Cubic AgSnBi from first principles

AgSnBi was built from AgSnBi (F-43m) by rearranging the Sn and Bi atoms into a pattern of space group P-43m.

Method
Structure relaxed by r2SCAN in our DFT code. Also run on that structure: the hybrid HSE06 (our DFT code) and the hybrid HSE12+SOC (our DFT code). Relaxed separately: PBEsol (our DFT code).

Computing times, on virtual CPUs of a shared AMD EPYC server
Method | k-points | One run
r2SCAN (our DFT code) | 4×4×4 | 78 s on 1 CPU
r2SCAN (VASP) | 4×4×4 | not given
PBEsol (our DFT code) | 4×4×4 | 32 s on 1 CPU
OFR2 (VASP) | 4×4×4 | not given
r2SCAN+SOC (our DFT code) | 4×4×4 | 5 min on 4 CPUs
HSE06 (our DFT code) | 4×4×4 | 3.5 min on 6 CPUs
HSE12+SOC (our DFT code) | 4×4×4 | 13 min on 16 CPUs
One run is the wall time to compute the 12-atom cell from scratch, at fixed geometry with those k-points, plus any analysis of its bands, orbitals and charges, which differs between methods.

HSE06 tends to make a metal's bands too wide and its moments too large, so a GGA is often nearer to measurement. HSE12+SOC tends to make a metal's bands too wide and its moments too large, so a GGA is often nearer to measurement. HSE12 is a refit of the screened hybrid HSE06, with more exact exchange. The density of states is a broadened average over interpolated bands, and can be 20% or more from the value at the Fermi level itself.

Structure
{"space_group": "P-43m (No. 215)", "abc_angstrom": [6.9, 6.9, 6.9], "angles": [90, 90, 90], "sites": [["Ag", "4e", 0.2613, 0.2613, 0.2613], ["Sn", "3c", 0, 0.5, 0.5], ["Bi", "1a", 0, 0, 0], ["Bi", "3d", 0, 0, 0.5], ["Sn", "1b", 0.5, 0.5, 0.5]]}

Properties
Property | Method and value
Formation energy (eV/atom) | r2SCAN gives 0.147, PBEsol gives 0.042
Volume per atom (Å³) | r2SCAN gives 27.38, PBEsol gives 26.52
Bulk modulus (GPa) | PBEsol gives 66
Density of states within 0.4 eV of E_F (states/eV per atom) | r2SCAN gives 0.50, HSE06 gives 0.45, PBEsol gives 0.50, HSE12+SOC gives 0.44

It has no band gap in r2SCAN. It has none in HSE06 or HSE12+SOC either. BLYP in the program VASP disagrees on the volume per atom, giving 30.47 Å³.

Stability
At 0 K, PBEsol finds no imaginary vibration at the zone centre, though the machine-learned potential SevenNet-0 finds a vibration that is very soft or unstable. In r2SCAN another ordering, of space group P42/mmc, lies 10 meV/atom lower.